Relaxed structures: Ba3NiSb2O9

One point defect at a time was put into Ba3NiSb2O9: Ba vacancy (site 1 of 2); Cu interstitial. The perfect cell has 30 atoms. Its lattice was held, and the atoms relaxed.

A neutral Ba vacancy (site 1 of 2) in Ba3NiSb2O9 (P-3m1), 30-atom cell, spin-polarized, relaxed in r2SCAN:
{"group": "P-3m1", "cell": {"a": 5.759, "c": 14.177}, "sites": [["Ba", "1b", 0, 0, 0.5], ["Ba", "2d", "1/3", "2/3", 0.1669], ["Ba", "2d", "1/3", "2/3", 0.6715], ["Ni", "2c", 0, 0, 0.2361], ["O", "3e", 0, 0.5, 0], ["O", "3f", 0, 0.5, 0.5], ["O", "6i", 0.1691, 0.3381, 0.3362], ["O", "6i", 0.1757, 0.3513, 0.8324], ["Sb", "2d", "1/3", "2/3", 0.4118], ["Sb", "2d", "1/3", "2/3", 0.9199]]}

A neutral Ba vacancy (site 1 of 2) in Ba3NiSb2O9 (P-3m1), 30-atom cell, spin-polarized, relaxed in PBEsol (doubtful):
{"group": "P-3m1", "cell": {"a": 5.732, "c": 14.114}, "sites": [["Ba", "1b", 0, 0, 0.5], ["Ba", "2d", "1/3", "2/3", 0.1669], ["Ba", "2d", "1/3", "2/3", 0.6707], ["Ni", "2c", 0, 0, 0.2381], ["O", "3e", 0, 0.5, 0], ["O", "3f", 0, 0.5, 0.5], ["O", "6i", 0.1662, 0.3324, 0.3352], ["O", "6i", 0.1747, 0.3494, 0.826], ["Sb", "2d", "1/3", "2/3", 0.4107], ["Sb", "2d", "1/3", "2/3", 0.9195]]}

A neutral Cu interstitial in Ba3NiSb2O9 (P-3m1), 30-atom cell, spin-polarized, relaxed in r2SCAN:
31
Lattice="5.7586 0 0 -2.8793 4.9871 0 0 0 14.1774" pbc="T T T"
Sb 3.014 1.6 1.071
O 4.425 0.642 1.998
O 1.532 0.854 2.055
O 3.029 3.121 2.248
Ba 0.282 3.168 2.274
Cu -1.848 4.601 3.345
Ni 4.735 0.609 3.801
Ba 2.6 1.872 4.811
O -0.043 1.769 4.949
O 1.22 4.148 4.872
O -1.66 4.115 5.108
Sb -0.136 3.386 6.022
O 2.79 0.079 7.162
Ba 5.653 0.056 7.217
O 4.247 2.494 7.213
O 1.363 2.573 7.186
Sb 2.813 1.695 8.394
O 1.401 0.874 9.428
O 4.224 0.857 9.449
O 2.836 3.321 9.438
Ba -0.035 3.34 9.56
Ni 2.88 4.983 10.632
Ba 2.922 1.643 11.707
O 0.068 1.654 11.841
O -1.362 4.085 11.821
O 1.463 4.118 11.805
Sb 0.08 3.294 12.871
Ba -2.762 4.928 14.046
O 0.072 4.948 14.045
O -1.297 2.465 14.118
O 1.564 2.503 14.073

A neutral Cu interstitial in Ba3NiSb2O9 (P-3m1), 30-atom cell, spin-polarized, relaxed in PBEsol:
31
Lattice="5.7319 0 0 -2.866 4.964 0 0 0 14.1144" pbc="T T T"
O -1.262 2.479 0
Sb 3.008 1.586 1.091
O 4.416 0.593 2.029
O 1.483 0.813 2.008
Ba 0.285 3.131 2.234
O 3.001 3.073 2.332
Cu -1.798 4.564 3.323
Ni 4.743 0.57 3.808
O -0.069 1.839 4.76
Ba 2.584 1.88 4.805
O 1.217 4.153 4.813
O -1.7 4.177 5.107
Sb -0.161 3.389 5.981
O 4.221 2.432 7.132
O 1.345 2.528 7.118
O 2.787 0.047 7.169
Ba 5.619 0.058 7.238
Sb 2.792 1.691 8.373
O 1.368 0.888 9.423
O 4.219 0.869 9.442
O 2.833 3.358 9.372
Ba -0.039 3.326 9.519
Ni -2.865 4.962 10.595
Ba 2.91 1.635 11.662
O 1.467 4.074 11.707
O 0.053 1.607 11.812
O -1.377 4.057 11.76
Sb 0.087 3.276 12.808
O 1.591 2.512 14.016
Ba -2.745 4.905 13.964
O 0.112 4.952 13.958
